Zn3BN3 (P4/mmm)

The starting structure is that of Ca3BN3 (P4/mmm), with Ca replaced by Zn.

Method
PBEsol: plane-wave DFT (VASP), gave the structure
SevenNet-0: machine-learned potential, relaxed for itself
rVV10: plane-wave DFT (our DFT code), relaxed for itself

Computing times, on virtual CPUs of a shared Intel Xeon (Granite Rapids) server
Method | k-points | One run
PBEsol (VASP) | 12×12×5 | not given
rVV10 (our DFT code) | 12×12×5 | 14 s on 1 CPU
r2SCAN (our DFT code) | 12×12×5 | 28 s on 1 CPU
HSEsol (our DFT code) | 7×7×3 | 79 s on 2 CPUs
SevenNet-0 | n/a | under 1 s on 1 CPU
One run is the wall time to compute the 7-atom cell from scratch, at fixed geometry with those k-points, plus any analysis of its bands, orbitals and charges, which differs between methods.

A machine-learned potential finds that this structure, once disturbed, distorts and gains at least 130 meV per atom. The density of states is a broadened average over interpolated bands, and can be 20% or more from the value at the Fermi level itself.

Structure
The crystal is tetragonal (P4/mmm). Its primitive cell in POSCAR format:
Zn3BN3
1.0
3.022 0 0
0 3.022 0
0 0 7.8844
B N Zn
1 3 3
Direct
0 0 0.5
0 0 0.6715
0 0 0.3285
0.5 0.5 0
0 0 0
0.5 0.5 0.7456
0.5 0.5 0.2544

Properties
Property | PBEsol | SevenNet-0 | rVV10
Formation energy (eV/atom) | −0.063 | −0.098 | −0.045
Volume per atom (Å³) | 10.29 | 10.54 | 10.90
Density of states at E_F (states/eV per atom) | 0.07 | n/a | 0.07

It has no band gap in PBEsol.

Stability
At 0 K, SevenNet-0 finds almost no stiffness against one strain.